Relaxed structures: Ge7Si5

The amount of N in Ge7Si5 was varied, by putting it in place of one Ge atom (next to 3 Ge and 1 Si) in cells of 24 and 12 atoms. In each cell the atoms and the lattice relaxed.

Ge7Si5 (R3), relaxed in PBEsol (VASP):
{"group": "R3", "cell": {"a": 6.784, "c": 19.401}, "sites": [["Ge", "3a", 0, 0, 0.0224], ["Ge", "9b", 0.0012, 0.3345, 0.1862], ["Ge", "9b", 0.0057, 0.3343, 0.3132], ["Si", "3a", 0, 0, 0.1461], ["Si", "3a", 0, 0, 0.355], ["Si", "3a", 0, 0, 0.477], ["Si", "3a", 0, 0, 0.6895], ["Si", "3a", 0, 0, 0.8117]]}

N substituting for Ge (next to 3 Ge and 1 Si) in Ge7Si5 (R3), 7.14% N, relaxed in r2SCAN (VASP):
24
Lattice="-6.6943 0 0 3.3472 5.7975 0 3.3472 1.9325 -12.6886" pbc="T T T"
Ge -1.069 1.98 -12.261
Ge 2.167 3.881 -12.261
Ge -1.097 5.734 -12.261
Ge -1.08 1.999 -9.794
Ge 2.156 3.862 -9.794
Ge -1.076 5.733 -9.794
Si -3.347 1.932 -9.11
Si 3.347 5.797 -9.115
Si 0 3.865 -8.719
Si -3.347 1.932 -6.797
N 0 3.865 -6.83
Si 3.347 5.797 -6.801
Ge -1.003 2.124 -6.081
Ge 2.01 3.867 -6.081
Ge -1.006 5.605 -6.081
Ge -1.08 1.986 -3.616
Ge 2.167 3.869 -3.616
Ge -1.087 5.74 -3.616
Si -3.347 1.932 -2.869
Si 3.347 5.797 -2.852
Si 0 3.865 -2.662
Si -3.347 1.932 -0.506
Ge 3.347 5.797 -0.426
Si 0 3.865 -0.318

N substituting for Ge (next to 3 Ge and 1 Si) in Ge7Si5 (R3), 7.14% N, relaxed in PBEsol (VASP):
24
Lattice="-6.6836 0 0 3.3418 5.7882 0 3.3418 1.9294 -12.6625" pbc="T T T"
Ge -1.069 1.985 -12.23
Ge 2.157 3.87 -12.23
Ge -1.088 5.721 -12.23
Ge -1.077 2.004 -9.769
Ge 2.145 3.854 -9.769
Ge -1.068 5.719 -9.769
Si -3.342 1.929 -9.087
Si 3.342 5.788 -9.1
Si 0 3.859 -8.684
Si -3.342 1.929 -6.772
N 0 3.859 -6.803
Si 3.342 5.788 -6.783
Ge -0.995 2.129 -6.079
Ge 1.995 3.862 -6.079
Ge -1 5.585 -6.079
Ge -1.074 1.987 -3.617
Ge 2.158 3.865 -3.617
Ge -1.084 5.724 -3.617
Si -3.342 1.929 -2.884
Si 3.342 5.788 -2.854
Si 0 3.859 -2.643
Si -3.342 1.929 -0.525
Ge 3.342 5.788 -0.431
Si 0 3.859 -0.301

N substituting for Ge (next to 3 Ge and 1 Si) in Ge7Si5 (R3), 14.3% N, relaxed in r2SCAN (VASP):
12
Lattice="-6.5909 0 0 3.2954 5.7079 0 3.2954 -1.9026 -6.2364" pbc="T T T"
Ge 2.26 -0.224 -5.937
Ge -0.936 2.069 -5.937
Ge 1.972 3.863 -5.937
Ge 2.139 -0.06 -3.465
Ge -1.017 1.882 -3.465
Ge 2.174 3.886 -3.465
Si -3.295 1.903 -2.861
Si 0 3.805 -2.614
Si 0 0 -2.394
N 0 0 -0.486
Si -3.295 1.903 -0.542
Si 0 3.805 -0.318

N substituting for Ge (next to 3 Ge and 1 Si) in Ge7Si5 (R3), 14.3% N, relaxed in PBEsol (VASP):
12
Lattice="-6.5813 0 0 3.2906 5.6995 0 3.2906 -1.8998 -6.2143" pbc="T T T"
Ge 2.251 -0.239 -5.922
Ge -0.919 2.069 -5.922
Ge 1.958 3.869 -5.922
Ge 2.127 -0.069 -3.453
Ge -1.004 1.877 -3.453
Ge 2.167 3.892 -3.453
Si -3.291 1.9 -2.891
Si 0 3.8 -2.582
Si 0 0 -2.368
Si -3.291 1.9 -0.57
N 0 0 -0.47
Si 0 3.8 -0.28
